Relaxed structures: Sc2Ga2AlN5

In Sc2Ga2AlN5, every Sc atom was replaced by Y or In. Each began in the structure of Sc2Ga2AlN5, and the atoms and the lattice relaxed within its symmetry.

Sc2Ga2AlN5 (R3m), relaxed in LDA (VASP):
{"group": "R3m", "cell": {"a": 3.021, "c": 36.756}, "sites": [["Al", "3a", 0, 0, 0.402], ["Ga", "3a", 0, 0, 0.1982], ["Ga", "3a", 0, 0, 0.7993], ["N", "3a", 0, 0, 0.0992], ["N", "3a", 0, 0, 0.3004], ["N", "3a", 0, 0, 0.4984], ["N", "3a", 0, 0, 0.7049], ["N", "3a", 0, 0, 0.8965], ["Sc", "3a", 0, 0, 0.0028], ["Sc", "3a", 0, 0, 0.5983]]}

In2Ga2AlN5 (R3m), relaxed in LDA (VASP):
{"group": "R3m", "cell": {"a": 3.059, "c": 37.782}, "sites": [["Al", "3a", 0, 0, 0.404], ["Ga", "3a", 0, 0, 0.1959], ["Ga", "3a", 0, 0, 0.7992], ["In", "3a", 0, 0, 0.0039], ["In", "3a", 0, 0, 0.5973], ["N", "3a", 0, 0, 0.1003], ["N", "3a", 0, 0, 0.3006], ["N", "3a", 0, 0, 0.4974], ["N", "3a", 0, 0, 0.7084], ["N", "3a", 0, 0, 0.8931]]}

In2Ga2AlN5 (R3m), held on the lattice of Sc2Ga2AlN5, relaxed in LDA (VASP):
{"group": "R3m", "cell": {"a": 3.021, "c": 36.756}, "sites": [["Al", "3a", 0, 0, 0.5959], ["Ga", "3a", 0, 0, 0.2009], ["Ga", "3a", 0, 0, 0.8043], ["In", "3a", 0, 0, 0.4028], ["In", "3a", 0, 0, 0.996], ["N", "3a", 0, 0, 0.107], ["N", "3a", 0, 0, 0.2914], ["N", "3a", 0, 0, 0.5027], ["N", "3a", 0, 0, 0.6994], ["N", "3a", 0, 0, 0.8996]]}
